Relaxed structures: Ba2SrCaTe4

In Ba2SrCaTe4, a fraction x of the Ba atoms was replaced by Pb. Every composition used one cell of 8 atoms with 2 of these sites, and the atoms and the lattice relaxed.

Ba2SrCaTe4 (P2/m), relaxed in TPSS (VASP):
{"group": "P2/m", "cell": {"a": 8.337, "b": 4.815, "c": 8.344, "beta": 109.45}, "sites": [["Ba", "1a", 0, 0, 0], ["Ba", "1e", 0.5, 0.5, 0], ["Ca", "1g", 0.5, 0, 0.5], ["Sr", "1f", 0, 0.5, 0.5], ["Te", "2m", 0.25, 0, 0.7333], ["Te", "2n", 0.2622, 0.5, 0.2704]]}

Ba2SrCaTe4 (P2/m), relaxed in TM (VASP):
{"group": "P2/m", "cell": {"a": 8.255, "b": 4.77, "c": 8.265, "beta": 109.46}, "sites": [["Ba", "1a", 0, 0, 0], ["Ba", "1e", 0.5, 0.5, 0], ["Ca", "1g", 0.5, 0, 0.5], ["Sr", "1f", 0, 0.5, 0.5], ["Te", "2m", 0.25, 0, 0.7327], ["Te", "2n", 0.2626, 0.5, 0.2712]]}

Ba2SrCaTe4 (P2/m), relaxed in r2SCANh (VASP):
{"group": "P2/m", "cell": {"a": 8.326, "b": 4.808, "c": 8.34, "beta": 109.43}, "sites": [["Ba", "1a", 0, 0, 0], ["Ba", "1e", 0.5, 0.5, 0], ["Ca", "1g", 0.5, 0, 0.5], ["Sr", "1f", 0, 0.5, 0.5], ["Te", "2m", 0.2498, 0, 0.7331], ["Te", "2n", 0.2621, 0.5, 0.2705]]}

BaPbSrCaTe4 (P2/m), relaxed in PBEsol (GPAW):
{"group": "P2/m", "cell": {"a": 8.068, "b": 4.665, "c": 8.105, "beta": 109.43}, "sites": [["Ba", "1e", 0.5, 0.5, 0], ["Ca", "1g", 0.5, 0, 0.5], ["Pb", "1a", 0, 0, 0], ["Sr", "1f", 0, 0.5, 0.5], ["Te", "2m", 0.2433, 0, 0.738], ["Te", "2n", 0.2495, 0.5, 0.2588]]}

BaPbSrCaTe4 (P2/m), relaxed in TPSS (VASP):
{"group": "P2/m", "cell": {"a": 8.189, "b": 4.736, "c": 8.232, "beta": 109.41}, "sites": [["Ba", "1e", 0.5, 0.5, 0], ["Ca", "1g", 0.5, 0, 0.5], ["Pb", "1a", 0, 0, 0], ["Sr", "1f", 0, 0.5, 0.5], ["Te", "2m", 0.2441, 0, 0.7382], ["Te", "2n", 0.2505, 0.5, 0.2593]]}

BaPbSrCaTe4 (P2/m), relaxed in TM (VASP):
{"group": "P2/m", "cell": {"a": 8.109, "b": 4.689, "c": 8.15, "beta": 109.42}, "sites": [["Ba", "1e", 0.5, 0.5, 0], ["Ca", "1g", 0.5, 0, 0.5], ["Pb", "1a", 0, 0, 0], ["Sr", "1f", 0, 0.5, 0.5], ["Te", "2m", 0.2437, 0, 0.7382], ["Te", "2n", 0.2502, 0.5, 0.2592]]}

BaPbSrCaTe4 (P2/m), relaxed in r2SCANh (VASP):
{"group": "P2/m", "cell": {"a": 8.176, "b": 4.727, "c": 8.213, "beta": 109.41}, "sites": [["Ba", "1e", 0.5, 0.5, 0], ["Ca", "1g", 0.5, 0, 0.5], ["Pb", "1a", 0, 0, 0], ["Sr", "1f", 0, 0.5, 0.5], ["Te", "2m", 0.2437, 0, 0.7383], ["Te", "2n", 0.2499, 0.5, 0.2588]]}

BaPbSrCaTe4 (P2/m), relaxed in HSE06 (VASP):
{"group": "P2/m", "cell": {"a": 8.17, "b": 4.721, "c": 8.2, "beta": 109.41}, "sites": [["Ba", "1e", 0.5, 0.5, 0], ["Ca", "1g", 0.5, 0, 0.5], ["Pb", "1a", 0, 0, 0], ["Sr", "1f", 0, 0.5, 0.5], ["Te", "2m", 0.2437, 0, 0.7387], ["Te", "2n", 0.2497, 0.5, 0.2584]]}

Pb2SrCaTe4 (P2/m), relaxed in TM (VASP):
{"group": "P2/m", "cell": {"a": 7.938, "b": 4.583, "c": 7.995, "beta": 109.3}, "sites": [["Ca", "1g", 0.5, 0, 0.5], ["Pb", "1a", 0, 0, 0], ["Pb", "1e", 0.5, 0.5, 0], ["Sr", "1f", 0, 0.5, 0.5], ["Te", "2m", 0.2569, 0, 0.7512], ["Te", "2n", 0.2574, 0.5, 0.2528]]}

Pb2SrCaTe4 (P2/m), relaxed in r2SCANh (VASP):
{"group": "P2/m", "cell": {"a": 8.009, "b": 4.626, "c": 8.043, "beta": 109.37}, "sites": [["Ca", "1g", 0.5, 0, 0.5], ["Pb", "1a", 0, 0, 0], ["Pb", "1e", 0.5, 0.5, 0], ["Sr", "1f", 0, 0.5, 0.5], ["Te", "2m", 0.2565, 0, 0.7511], ["Te", "2n", 0.2569, 0.5, 0.2527]]}
